Crystal record: Cs2Ca2Cl3Br3 (Pmm2)

This crystal was derived from Cs2Pb2Cl3Br3 (Pmm2; itself made from CsPbBr3 by substitution) by replacing Pb by Ca.

Method
Our DFT code relaxed the cell in r2SCAN, with our DFT code's soft PAW datasets, plane waves to 500 eV, Gaussian smearing of 0.02 eV. A copy was also relaxed with PBEsol (our DFT code) and the machine-learned potential PET-MAD-S 1.6+D3(BJ).

Computing times, on virtual CPUs of a shared Intel Xeon (Granite Rapids) server
Method | k-points | One run
r2SCAN (our DFT code) | 5×3×3 | 89 s on 1 CPU
r2SCAN (VASP) | 5×3×3 | not given
PBEsol (our DFT code) | 5×3×3 | 58 s on 1 CPU
MS2 (VASP) | 5×3×3 | not given
HSE06@PBE (GPAW) | 3×2×2 | not given
PET-MAD-S 1.6+D3(BJ) | n/a | 1 s on 1 CPU
One run is the wall time to compute the 10-atom cell from scratch, at fixed geometry with those k-points, plus any analysis of its bands, orbitals and charges, which differs between methods.

The formation energy's elemental references include the Br2 molecule. A review of the runs doubts the harmonic-mean electron mass from r2SCAN (our DFT code), as the result may have an error that comes from the set-up or the analysis.

Properties
Band gap (eV): r2SCAN gives 5.43, PBEsol gives 4.64
Formation energy (eV/atom): r2SCAN gives −2.489, PBEsol gives −2.234, PET-MAD-S 1.6+D3(BJ) gives −2.564
Volume per atom (Å³): r2SCAN gives 34.45, PBEsol gives 33.30, PET-MAD-S 1.6+D3(BJ) gives 33.70
Harmonic-mean electron mass (m_e): r2SCAN gives 0.582, PBEsol gives 0.352

In r2SCAN the gap is direct; the valence edge is mainly Br p; the conduction edge is mainly Br s, Cl s and Cs s. In VASP, r2SCAN gives a harmonic-mean electron mass of 0.371 m_e.

Stability
At 0 K, PET-MAD-S 1.6+D3(BJ) finds it unstable, with imaginary vibration at the zone centre (down to 40i cm⁻¹).

Structure
The crystal is orthorhombic (Pmm2). Its primitive cell in extended XYZ format, in Å:
10
Lattice="5.5714 0 0 0 7.8593 0 0 0 7.8675" pbc="T T T"
Cl 2.786 1.964 5.9
Cl 2.786 5.896 5.9
Cl 0 0 4.074
Br 2.786 1.96 1.97
Br 0 3.93 7.765
Br 2.786 5.899 1.97
Cs 0 0 7.847
Cs 0 3.93 3.909
Ca 2.786 3.93 7.749
Ca 2.786 0 4.055